Relaxed structures: Mn2CoGa

In Mn2CoGa, one Mn atom in 16 (next to 4 Co and 4 Mn) was replaced by Ag, Cd or In. All runs used one cell of 32 atoms, in which the atoms and the lattice relaxed.

Ag substituting for Mn (next to 4 Co and 4 Mn) in Mn2CoGa (F-43m), 1 in 16, spin-polarized, relaxed in PBEsol (doubtful):
{"group": "F-43m", "cell": {"a": 11.415}, "sites": [["Ag", "4d", 0.25, 0.25, 0.75], ["Co", "16e", 0.1218, 0.1218, 0.8782], ["Co", "16e", 0.1252, 0.1252, 0.3748], ["Ga", "4a", 0, 0, 0], ["Ga", "4b", 0, 0, 0.5], ["Ga", "24g", 0.0011, 0.25, 0.25], ["Mn", "4c", 0.25, 0.25, 0.25], ["Mn", "16e", 0.1212, 0.1212, 0.6212], ["Mn", "16e", 0.125, 0.125, 0.125], ["Mn", "24f", 0, 0, 0.2495]]}

Ag substituting for Mn (next to 4 Co and 4 Mn) in Mn2CoGa (F-43m), 1 in 16, spin-polarized, relaxed in r2SCAN (doubtful):
{"group": "F-43m", "cell": {"a": 11.884}, "sites": [["Ag", "4d", 0.25, 0.25, 0.75], ["Co", "16e", 0.1245, 0.1245, 0.8755], ["Co", "16e", 0.1246, 0.1246, 0.3754], ["Ga", "4a", 0, 0, 0], ["Ga", "4b", 0, 0, 0.5], ["Ga", "24g", 0.0042, 0.25, 0.25], ["Mn", "4c", 0.25, 0.25, 0.25], ["Mn", "16e", 0.124, 0.124, 0.124], ["Mn", "16e", 0.1242, 0.1242, 0.6242], ["Mn", "24f", 0, 0, 0.2507]]}

Cd substituting for Mn (next to 4 Co and 4 Mn) in Mn2CoGa (F-43m), 1 in 16, spin-polarized, relaxed in PBEsol (doubtful):
{"group": "F-43m", "cell": {"a": 11.427}, "sites": [["Cd", "4d", 0.25, 0.25, 0.75], ["Co", "16e", 0.1219, 0.1219, 0.8781], ["Co", "16e", 0.125, 0.125, 0.375], ["Ga", "4a", 0, 0, 0], ["Ga", "4b", 0, 0, 0.5], ["Ga", "24g", 0.0029, 0.25, 0.25], ["Mn", "4c", 0.25, 0.25, 0.25], ["Mn", "16e", 0.1208, 0.1208, 0.6208], ["Mn", "16e", 0.1247, 0.1247, 0.1247], ["Mn", "24f", 0, 0, 0.2494]]}

Cd substituting for Mn (next to 4 Co and 4 Mn) in Mn2CoGa (F-43m), 1 in 16, spin-polarized, relaxed in r2SCAN (doubtful):
{"group": "F-43m", "cell": {"a": 11.876}, "sites": [["Cd", "4d", 0.25, 0.25, 0.75], ["Co", "16e", 0.1223, 0.1223, 0.8777], ["Co", "16e", 0.1245, 0.1245, 0.3755], ["Ga", "4a", 0, 0, 0], ["Ga", "4b", 0, 0, 0.5], ["Ga", "24g", 0.0044, 0.25, 0.25], ["Mn", "4c", 0.25, 0.25, 0.25], ["Mn", "16e", 0.1237, 0.1237, 0.1237], ["Mn", "16e", 0.1238, 0.1238, 0.6238], ["Mn", "24f", 0, 0, 0.2502]]}

In substituting for Mn (next to 4 Co and 4 Mn) in Mn2CoGa (F-43m), 1 in 16, spin-polarized, relaxed in PBEsol (doubtful):
{"group": "F-43m", "cell": {"a": 11.429}, "sites": [["Co", "16e", 0.1225, 0.1225, 0.8775], ["Co", "16e", 0.1247, 0.1247, 0.3753], ["Ga", "4a", 0, 0, 0], ["Ga", "4b", 0, 0, 0.5], ["Ga", "24g", 0.0043, 0.25, 0.25], ["In", "4d", 0.25, 0.25, 0.75], ["Mn", "4c", 0.25, 0.25, 0.25], ["Mn", "16e", 0.1207, 0.1207, 0.6207], ["Mn", "16e", 0.1246, 0.1246, 0.1246], ["Mn", "24f", 0, 0, 0.2494]]}

In substituting for Mn (next to 4 Co and 4 Mn) in Mn2CoGa (F-43m), 1 in 16, spin-polarized, relaxed in r2SCAN (doubtful):
{"group": "F-43m", "cell": {"a": 11.871}, "sites": [["Co", "16e", 0.1223, 0.1223, 0.8777], ["Co", "16e", 0.1244, 0.1244, 0.3756], ["Ga", "4a", 0, 0, 0], ["Ga", "4b", 0, 0, 0.5], ["Ga", "24g", 0.0056, 0.25, 0.25], ["In", "4d", 0.25, 0.25, 0.75], ["Mn", "4c", 0.25, 0.25, 0.25], ["Mn", "16e", 0.1232, 0.1232, 0.1232], ["Mn", "16e", 0.1241, 0.1241, 0.6241], ["Mn", "24f", 0, 0, 0.2513]]}
